Relaxed structures: PdNi2

Films of PdNi2 with (11-20) faces were cut to different thicknesses. Each has the bulk's composition, and bare surfaces. Indices refer to the conventional cell of the ordered crystal (P-3m1). On the cubic axes of the simpler crystal in which Ni and Pd aren't told apart, (11-20) is of the type {110}. The in-plane lattice was held at the bulk's, and all atoms relaxed.

The (11-20) surface of PdNi2 (P-3m1), 3.9 Å film, spin-polarized, relaxed in PBEsol (Quantum ESPRESSO):
9
Lattice="6.1613 0 0 0 4.5026 0 0 0 15.5978" pbc="T T F"
Pd 0 2.251 6.432
Ni 4.016 0.742 6.676
Ni 2.145 3.76 6.676
Pd 0 0 7.799
Ni 2.07 1.534 7.799
Ni 4.092 2.968 7.799
Ni 4.016 0.742 8.922
Ni 2.145 3.76 8.922
Pd 0 2.251 9.166

The (11-20) surface of PdNi2 (P-3m1), 5.2 Å film, spin-polarized, relaxed in PBEsol (Quantum ESPRESSO):
12
Lattice="6.1613 0 0 0 4.5026 0 0 0 16.8967" pbc="T T F"
Pd 0 2.251 6.388
Ni 4.029 0.724 6.752
Ni 2.133 3.778 6.752
Pd 0 0 7.75
Ni 2.096 1.547 7.763
Ni 4.065 2.956 7.763
Ni 4.065 0.704 9.133
Pd 0 2.251 9.147
Ni 2.096 3.798 9.133
Ni 2.133 1.527 10.145
Ni 4.029 2.976 10.145
Pd 0 0 10.509

The (11-20) surface of PdNi2 (P-3m1), 6.5 Å film, spin-polarized, relaxed in PBEsol (Quantum ESPRESSO):
15
Lattice="6.1613 0 0 0 4.5026 0 0 0 18.1957" pbc="T T F"
Pd 0 2.251 6.391
Ni 4.019 0.737 6.75
Ni 2.143 3.765 6.75
Pd 0 0 7.708
Ni 2.09 1.531 7.803
Ni 4.072 2.972 7.803
Ni 4.024 0.75 9.098
Pd 0 2.251 9.098
Ni 2.137 3.752 9.098
Ni 2.09 1.531 10.392
Ni 4.072 2.972 10.392
Pd 0 0 10.488
Ni 4.019 0.737 11.445
Ni 2.143 3.765 11.445
Pd 0 2.251 11.804
